Relaxed structures from a DFT study of interstitial Li in Ge (Fd-3m)

They can include metastable forms and reference structures, such as a clean host or a free molecule. Learned potentials proposed many of the starting structures, and made any amorphous part.

A periodic cell (Ge54Li, charge +1), relaxed in r2SCAN:
55
Lattice="8.5147 -8.5147 0 8.5147 0 8.5147 0 -8.5147 8.5147" pbc="T T T"
Ge 7.801 -6.383 2.131
Ge 4.97 -3.552 2.131
Ge 2.088 -0.75 2.082
Ge 6.385 -7.803 3.55
Ge 9.224 -10.644 3.577
Ge 3.551 -4.968 3.551
Ge 7.798 -9.218 4.963
Ge 4.968 -6.387 4.956
Ge 10.624 -6.39 4.963
Ge 2.136 -3.556 4.963
Ge 7.799 -3.555 4.96
Ge 4.964 -0.73 4.962
Ge 9.227 -13.476 6.398
Ge 6.394 -10.642 6.397
Ge 12.055 -10.647 6.399
Ge 3.551 -7.802 6.382
Ge 9.221 -7.813 6.398
Ge 6.383 -4.97 6.384
Ge 7.809 -12.06 7.803
Ge 4.969 -9.217 7.79
Ge 10.639 -9.229 7.804
Ge 2.137 -6.386 7.791
Ge 7.795 -6.389 7.792
Ge 13.479 -6.385 7.829
Ge 4.963 -3.559 7.792
Ge 10.605 -3.511 7.837
Ge 7.837 -0.742 7.833
Ge 9.224 -16.295 9.224
Ge 6.396 -13.471 9.234
Ge 12.057 -13.479 9.227
Ge 3.573 -10.642 9.224
Ge 9.225 -10.645 9.232
Ge 14.874 -10.643 9.223
Ge 6.392 -7.813 9.226
Ge 12.053 -7.815 9.233
Ge 9.223 -4.993 9.224
Ge 10.642 -12.064 10.637
Ge 7.807 -9.227 10.637
Ge 13.478 -9.22 10.646
Ge 4.966 -6.39 10.622
Ge 10.648 -6.388 10.646
Ge 7.844 -3.508 10.597
Ge 12.012 -16.374 12.015
Ge 14.954 -13.433 12.012
Ge 9.224 -13.475 12.062
Ge 6.394 -10.645 12.061
Ge 12.057 -10.645 12.061
Ge 9.228 -7.814 12.059
Li 13.469 -14.893 13.497
Ge 13.485 -12.047 13.476
Ge 10.651 -9.22 13.473
Ge 7.825 -6.386 13.476
Ge 14.943 -16.362 14.948
Ge 9.223 -10.641 14.882
Ge 12.017 -13.435 14.953

A periodic cell (Ge128Li, charge +1), relaxed in r2SCAN:
129
Lattice="11.353 -11.353 0 11.353 0 11.353 0 -11.353 11.353" pbc="T T T"
Ge 10.643 -9.223 2.132
Ge 7.807 -6.387 2.134
Ge 4.961 -3.547 2.13
Ge 2.13 -0.716 2.131
Ge 9.223 -10.642 3.547
Ge 6.386 -7.806 3.548
Ge 12.058 -13.477 3.551
Ge 3.552 -4.97 3.551
Ge 4.928 -0.748 4.929
Ge 10.641 -12.06 4.97
Ge 7.806 -9.225 4.969
Ge 13.477 -9.223 4.97
Ge 4.97 -6.389 4.97
Ge 10.642 -6.387 4.973
Ge 7.806 -3.552 4.969
Ge 2.129 -3.548 4.959
Ge 12.073 -16.309 6.392
Ge 9.225 -13.481 6.388
Ge 14.889 -13.492 6.392
Ge 6.388 -10.642 6.389
Ge 12.061 -10.643 6.387
Ge 3.548 -7.804 6.387
Ge 9.223 -7.806 6.39
Ge 6.385 -4.967 6.387
Ge 10.644 -14.9 7.808
Ge 7.807 -12.063 7.808
Ge 13.48 -12.062 7.807
Ge 4.968 -9.225 7.807
Ge 10.643 -9.226 7.808
Ge 16.296 -9.225 7.807
Ge 2.131 -6.386 7.807
Ge 7.805 -6.387 7.808
Ge 13.479 -6.388 7.807
Ge 4.968 -3.549 7.807
Ge 10.641 -3.55 7.808
Ge 7.806 -0.734 7.806
Ge 12.067 -19.151 9.233
Ge 9.232 -16.316 9.234
Ge 14.902 -16.32 9.226
Ge 6.387 -13.482 9.225
Ge 12.063 -13.481 9.226
Ge 17.731 -13.486 9.234
Ge 14.895 -10.65 9.234
Ge 3.547 -10.642 9.224
Ge 9.225 -10.644 9.226
Ge 6.386 -7.806 9.226
Ge 12.062 -7.806 9.226
Ge 9.222 -4.967 9.226
Ge 7.806 -14.9 10.646
Ge 13.483 -14.901 10.643
Ge 4.97 -12.061 10.641
Ge 10.645 -12.063 10.645
Ge 2.131 -9.226 10.646
Ge 7.806 -9.226 10.644
Ge 13.48 -9.224 10.647
Ge 4.968 -6.388 10.645
Ge 10.643 -6.388 10.643
Ge 7.807 -3.55 10.647
Ge 10.653 -17.732 10.651
Ge 16.312 -12.071 10.65
Ge 19.158 -9.223 10.67
Ge 16.28 -6.346 10.685
Ge 13.482 -3.547 10.65
Ge 10.681 -0.747 10.683
Ge 12.072 -21.99 12.075
Ge 14.901 -19.157 12.063
Ge 9.233 -19.147 12.066
Ge 6.393 -16.31 12.075
Ge 12.069 -16.314 12.069
Ge 17.737 -16.32 12.062
Ge 3.551 -13.477 12.059
Ge 9.227 -13.482 12.063
Ge 14.895 -13.487 12.069
Ge 20.571 -13.491 12.075
Ge 17.729 -10.652 12.065
Ge 6.386 -10.643 12.062
Ge 12.063 -10.646 12.064
Ge 9.225 -7.807 12.061
Ge 14.891 -7.811 12.076
Ge 12.059 -4.969 12.06
Ge 13.483 -17.742 13.485
Ge 10.645 -14.901 13.485
Ge 16.321 -14.903 13.485
Ge 7.807 -12.063 13.48
Ge 13.482 -12.063 13.485
Ge 19.157 -12.062 13.485
Ge 4.969 -9.225 13.481
Ge 10.645 -9.225 13.48
Ge 16.321 -9.226 13.486
Ge 7.807 -6.386 13.478
Ge 13.481 -6.38 13.484
Ge 10.65 -3.55 13.485
Ge 14.889 -21.987 14.892
Ge 12.06 -19.155 14.902
Ge 17.732 -19.149 14.896
Ge 9.227 -16.32 14.902
Ge 14.895 -16.315 14.9
Ge 20.567 -16.308 14.893
Ge 6.394 -13.492 14.891
Ge 12.07 -13.489 14.9
Ge 17.737 -13.481 14.901
Ge 9.233 -10.651 14.896
Ge 14.902 -10.646 14.902
Ge 12.073 -7.813 14.893
Ge 16.315 -17.734 16.315
Ge 13.483 -14.903 16.329
Ge 19.157 -14.896 16.324
Ge 10.651 -12.069 16.315
Ge 16.324 -12.062 16.323
Ge 7.805 -9.225 16.297
Ge 13.487 -9.227 16.323
Ge 10.682 -6.348 16.282
Ge 17.69 -22.045 17.691
Ge 14.896 -19.149 17.731
Ge 20.625 -19.111 17.69
Ge 12.06 -16.321 17.742
Ge 17.73 -16.316 17.731
Ge 9.232 -13.485 17.73
Ge 14.902 -13.479 17.739
Ge 12.066 -10.651 17.731
Li 19.149 -20.571 19.173
Ge 19.159 -17.715 19.159
Ge 16.321 -14.898 19.159
Ge 13.484 -12.062 19.159
Ge 10.667 -9.225 19.159
Ge 20.624 -22.044 20.626
Ge 17.688 -19.107 20.627
Ge 14.89 -16.309 20.569
Ge 12.071 -13.49 20.57

A periodic cell (Ge54Li, charge +1), relaxed in HSE06:
55
Lattice="8.5147 -8.5147 0 8.5147 0 8.5147 0 -8.5147 8.5147" pbc="T T T"
Ge 7.801 -6.383 2.131
Ge 4.97 -3.552 2.131
Ge 2.088 -0.75 2.082
Ge 6.385 -7.803 3.55
Ge 9.224 -10.644 3.577
Ge 3.551 -4.968 3.551
Ge 7.798 -9.218 4.963
Ge 4.968 -6.387 4.956
Ge 10.624 -6.39 4.963
Ge 2.136 -3.556 4.963
Ge 7.799 -3.555 4.96
Ge 4.964 -0.73 4.962
Ge 9.227 -13.476 6.398
Ge 6.394 -10.642 6.397
Ge 12.055 -10.647 6.399
Ge 3.551 -7.802 6.382
Ge 9.221 -7.813 6.398
Ge 6.383 -4.97 6.384
Ge 7.809 -12.06 7.803
Ge 4.969 -9.217 7.79
Ge 10.639 -9.229 7.804
Ge 2.137 -6.386 7.791
Ge 7.795 -6.389 7.792
Ge 13.479 -6.385 7.829
Ge 4.963 -3.559 7.792
Ge 10.605 -3.511 7.837
Ge 7.837 -0.742 7.833
Ge 9.224 -16.295 9.224
Ge 6.396 -13.471 9.234
Ge 12.057 -13.479 9.227
Ge 3.573 -10.642 9.224
Ge 9.225 -10.645 9.232
Ge 14.874 -10.643 9.223
Ge 6.392 -7.813 9.226
Ge 12.053 -7.815 9.233
Ge 9.223 -4.993 9.224
Ge 10.642 -12.064 10.637
Ge 7.807 -9.227 10.637
Ge 13.478 -9.22 10.646
Ge 4.966 -6.39 10.622
Ge 10.648 -6.388 10.646
Ge 7.844 -3.508 10.597
Ge 12.012 -16.374 12.015
Ge 14.954 -13.433 12.012
Ge 9.224 -13.475 12.062
Ge 6.394 -10.645 12.061
Ge 12.057 -10.645 12.061
Ge 9.228 -7.814 12.059
Li 13.469 -14.893 13.497
Ge 13.485 -12.047 13.476
Ge 10.651 -9.22 13.473
Ge 7.825 -6.386 13.476
Ge 14.943 -16.362 14.948
Ge 9.223 -10.641 14.882
Ge 12.017 -13.435 14.953

A periodic cell (Ge54Li, net moment 1 μB), relaxed in HSE06:
55
Lattice="8.5147 -8.5147 0 8.5147 0 8.5147 0 -8.5147 8.5147" pbc="T T T"
Ge 7.802 -6.386 2.128
Ge 4.967 -3.55 2.128
Ge 2.095 -0.742 2.088
Ge 6.38 -7.808 3.548
Ge 3.545 -4.972 3.548
Ge 9.221 -10.646 3.57
Ge 7.8 -9.22 4.964
Ge 4.968 -6.385 4.96
Ge 10.626 -6.384 4.957
Ge 2.133 -3.552 4.963
Ge 7.808 -3.548 4.956
Ge 4.973 -0.729 4.956
Ge 9.224 -13.48 6.396
Ge 6.386 -10.644 6.396
Ge 12.058 -10.649 6.395
Ge 3.546 -7.807 6.384
Ge 9.221 -7.813 6.396
Ge 6.388 -4.967 6.383
Ge 7.808 -12.06 7.803
Ge 4.968 -9.217 7.796
Ge 10.645 -9.226 7.799
Ge 2.136 -6.385 7.796
Ge 7.804 -6.384 7.792
Ge 13.481 -6.386 7.819
Ge 4.971 -3.551 7.792
Ge 10.608 -3.513 7.822
Ge 7.836 -0.742 7.82
Ge 9.22 -16.306 9.222
Ge 6.391 -13.477 9.232
Ge 12.059 -13.477 9.228
Ge 3.561 -10.646 9.223
Ge 9.226 -10.645 9.229
Ge 14.881 -10.64 9.231
Ge 6.394 -7.812 9.228
Ge 12.054 -7.813 9.238
Ge 9.226 -4.986 9.232
Ge 10.645 -12.058 10.633
Ge 7.812 -9.225 10.632
Ge 13.476 -9.224 10.639
Ge 4.974 -6.382 10.623
Ge 10.643 -6.39 10.638
Ge 7.838 -3.512 10.596
Ge 12.016 -16.371 12.021
Ge 14.952 -13.43 12.03
Ge 9.222 -13.476 12.06
Ge 6.395 -10.649 12.059
Ge 12.052 -10.642 12.071
Ge 9.226 -7.815 12.069
Li 13.472 -14.899 13.503
Ge 13.477 -12.045 13.473
Ge 10.644 -9.222 13.472
Ge 7.824 -6.388 13.471
Ge 9.223 -10.643 14.897
Ge 14.938 -16.363 14.959
Ge 12.016 -13.444 14.963

A periodic cell (Ge54Li, charge +1), relaxed in DD-RSH-CAM:
55
Lattice="8.5147 -8.5147 0 8.5147 0 8.5147 0 -8.5147 8.5147" pbc="T T T"
Ge 7.801 -6.383 2.131
Ge 4.97 -3.552 2.131
Ge 2.088 -0.75 2.082
Ge 6.385 -7.803 3.55
Ge 9.224 -10.644 3.577
Ge 3.551 -4.968 3.551
Ge 7.798 -9.218 4.963
Ge 4.968 -6.387 4.956
Ge 10.624 -6.39 4.963
Ge 2.136 -3.556 4.963
Ge 7.799 -3.555 4.96
Ge 4.964 -0.73 4.962
Ge 9.227 -13.476 6.398
Ge 6.394 -10.642 6.397
Ge 12.055 -10.647 6.399
Ge 3.551 -7.802 6.382
Ge 9.221 -7.813 6.398
Ge 6.383 -4.97 6.384
Ge 7.809 -12.06 7.803
Ge 4.969 -9.217 7.79
Ge 10.639 -9.229 7.804
Ge 2.137 -6.386 7.791
Ge 7.795 -6.389 7.792
Ge 13.479 -6.385 7.829
Ge 4.963 -3.559 7.792
Ge 10.605 -3.511 7.837
Ge 7.837 -0.742 7.833
Ge 9.224 -16.295 9.224
Ge 6.396 -13.471 9.234
Ge 12.057 -13.479 9.227
Ge 3.573 -10.642 9.224
Ge 9.225 -10.645 9.232
Ge 14.874 -10.643 9.223
Ge 6.392 -7.813 9.226
Ge 12.053 -7.815 9.233
Ge 9.223 -4.993 9.224
Ge 10.642 -12.064 10.637
Ge 7.807 -9.227 10.637
Ge 13.478 -9.22 10.646
Ge 4.966 -6.39 10.622
Ge 10.648 -6.388 10.646
Ge 7.844 -3.508 10.597
Ge 12.012 -16.374 12.015
Ge 14.954 -13.433 12.012
Ge 9.224 -13.475 12.062
Ge 6.394 -10.645 12.061
Ge 12.057 -10.645 12.061
Ge 9.228 -7.814 12.059
Li 13.469 -14.893 13.497
Ge 13.485 -12.047 13.476
Ge 10.651 -9.22 13.473
Ge 7.825 -6.386 13.476
Ge 14.943 -16.362 14.948
Ge 9.223 -10.641 14.882
Ge 12.017 -13.435 14.953

A periodic cell (Ge54Li, net moment 1 μB), relaxed in DD-RSH-CAM:
55
Lattice="8.5147 -8.5147 0 8.5147 0 8.5147 0 -8.5147 8.5147" pbc="T T T"
Ge 7.801 -6.384 2.126
Ge 4.969 -3.551 2.126
Ge 2.091 -0.747 2.081
Ge 6.383 -7.806 3.55
Ge 3.548 -4.97 3.55
Ge 9.224 -10.644 3.575
Ge 7.798 -9.221 4.962
Ge 4.967 -6.386 4.957
Ge 10.628 -6.386 4.956
Ge 2.134 -3.554 4.962
Ge 7.806 -3.55 4.954
Ge 4.97 -0.727 4.955
Ge 9.225 -13.479 6.397
Ge 6.388 -10.644 6.398
Ge 12.059 -10.646 6.397
Ge 3.547 -7.805 6.385
Ge 9.223 -7.811 6.397
Ge 6.388 -4.966 6.385
Ge 7.806 -12.062 7.802
Ge 4.967 -9.219 7.794
Ge 10.644 -9.227 7.798
Ge 2.135 -6.386 7.794
Ge 7.802 -6.385 7.79
Ge 13.479 -6.388 7.815
Ge 4.969 -3.553 7.79
Ge 10.605 -3.513 7.82
Ge 7.838 -0.745 7.819
Ge 9.219 -16.302 9.225
Ge 6.39 -13.477 9.234
Ge 12.059 -13.475 9.231
Ge 3.565 -10.647 9.226
Ge 9.226 -10.644 9.23
Ge 14.88 -10.638 9.23
Ge 6.394 -7.812 9.231
Ge 12.055 -7.813 9.239
Ge 9.228 -4.987 9.232
Ge 10.643 -12.06 10.632
Ge 7.81 -9.227 10.631
Ge 13.476 -9.224 10.639
Ge 4.971 -6.384 10.625
Ge 10.644 -6.391 10.639
Ge 7.842 -3.51 10.592
Ge 12.014 -16.372 12.023
Ge 14.955 -13.427 12.028
Ge 9.224 -13.475 12.064
Ge 6.396 -10.646 12.064
Ge 12.053 -10.642 12.07
Ge 9.226 -7.814 12.069
Li 13.473 -14.898 13.503
Ge 13.477 -12.049 13.472
Ge 10.644 -9.223 13.47
Ge 7.82 -6.389 13.471
Ge 9.224 -10.642 14.894
Ge 14.94 -16.362 14.962
Ge 12.017 -13.441 14.965
